Relaxed structures: GaSb

The outermost plane of Sb on both faces of a (100) film of GaSb was replaced by P, As or Bi. The film has 10 atoms in its cell. They relaxed, at the in-plane lattice that an earlier step gave it.

A (100) film of GaSb, about 14 Å thick, relaxed in PBEsol (VASP):
10
Lattice="5.4524 0 0 0 3.0634 0 0 0 23.9137" pbc="T T F"
Sb 2.726 1.568 6.348
Ga 0 1.841 6.795
Ga 2.726 0.951 9.113
Sb 0 0.138 9.291
Sb 2.726 1.598 11.957
Ga 0 2.426 11.957
Sb 0 0.138 14.623
Ga 2.726 0.951 14.8
Ga 0 1.841 17.118
Sb 2.726 1.568 17.565

A (100) film of GaSb, about 14 Å thick, relaxed in vdW-DF-C09 (SIESTA):
10
Lattice="5.4524 0 0 0 3.0634 0 0 0 23.9137" pbc="T T F"
Sb 2.726 1.519 6.133
Ga 0 1.857 6.652
Ga 2.726 1.033 9.005
Sb 0 0.1 9.213
Sb 2.726 1.532 11.957
Ga 0 2.469 11.957
Sb 0 0.1 14.701
Ga 2.726 1.033 14.909
Ga 0 1.857 17.262
Sb 2.726 1.519 17.781

A (100) film of GaSb, about 14 Å thick, with P for the outermost Sb, relaxed in PBEsol (VASP):
10
Lattice="5.4524 0 0 0 3.0634 0 0 0 24.2125" pbc="T T F"
Ga 0 1.869 7.133
P 2.726 2.001 7.234
Ga 2.726 0.579 9.22
Sb 0 0.282 9.643
Sb 2.726 1.617 12.106
Ga 0 1.937 12.106
Sb 0 0.282 14.569
Ga 2.726 0.579 14.992
P 2.726 2.001 16.979
Ga 0 1.869 17.079

A (100) film of GaSb, about 14 Å thick, with P for the outermost Sb, relaxed in vdW-DF-C09 (SIESTA):
10
Lattice="5.4524 0 0 0 3.0634 0 0 0 24.2125" pbc="T T F"
Ga 0 1.821 6.94
P 2.726 1.987 7.141
Ga 2.726 0.629 9.195
Sb 0 0.23 9.526
Sb 2.726 1.533 12.106
Ga 0 2.153 12.106
Sb 0 0.23 14.687
Ga 2.726 0.629 15.017
P 2.726 1.987 17.072
Ga 0 1.821 17.273

A (100) film of GaSb, about 14 Å thick, with As for the outermost Sb, relaxed in PBEsol (VASP):
10
Lattice="5.4524 0 0 0 3.0634 0 0 0 24.2125" pbc="T T F"
Ga 0 1.802 7.119
As 2.726 1.975 7.095
Ga 2.726 0.705 9.289
Sb 0 0.245 9.616
Sb 2.726 1.641 12.106
Ga 0 1.922 12.106
Sb 0 0.245 14.596
Ga 2.726 0.705 14.924
Ga 0 1.802 17.093
As 2.726 1.975 17.117

A (100) film of GaSb, about 14 Å thick, with As for the outermost Sb, relaxed in vdW-DF-C09 (SIESTA):
10
Lattice="5.4524 0 0 0 3.0634 0 0 0 24.2125" pbc="T T F"
As 2.726 1.61 6.697
Ga 0 1.682 6.763
Ga 2.726 1.004 9.216
Sb 0 0.101 9.363
Sb 2.726 1.602 12.106
Ga 0 2.621 12.106
Sb 0 0.101 14.849
Ga 2.726 1.004 14.997
Ga 0 1.682 17.45
As 2.726 1.61 17.516

A (100) film of GaSb, about 14 Å thick, with Bi for the outermost Sb, relaxed in PBEsol (VASP):
10
Lattice="5.4524 0 0 0 3.0634 0 0 0 24.2125" pbc="T T F"
Bi 2.726 1.486 6.287
Ga 0 1.96 6.957
Ga 2.726 0.984 9.228
Sb 0 0.148 9.454
Sb 2.726 1.554 12.106
Ga 0 2.311 12.106
Sb 0 0.148 14.759
Ga 2.726 0.984 14.984
Ga 0 1.96 17.255
Bi 2.726 1.486 17.925

A (100) film of GaSb, about 14 Å thick, with Bi for the outermost Sb, relaxed in vdW-DF-C09 (SIESTA):
10
Lattice="5.4524 0 0 0 3.0634 0 0 0 24.2125" pbc="T T F"
Bi 2.726 1.434 6.052
Ga 0 2.013 6.802
Ga 2.726 1.053 9.116
Sb 0 0.112 9.367
Sb 2.726 1.473 12.106
Ga 0 2.325 12.106
Sb 0 0.112 14.846
Ga 2.726 1.053 15.097
Ga 0 2.013 17.411
Bi 2.726 1.434 18.161
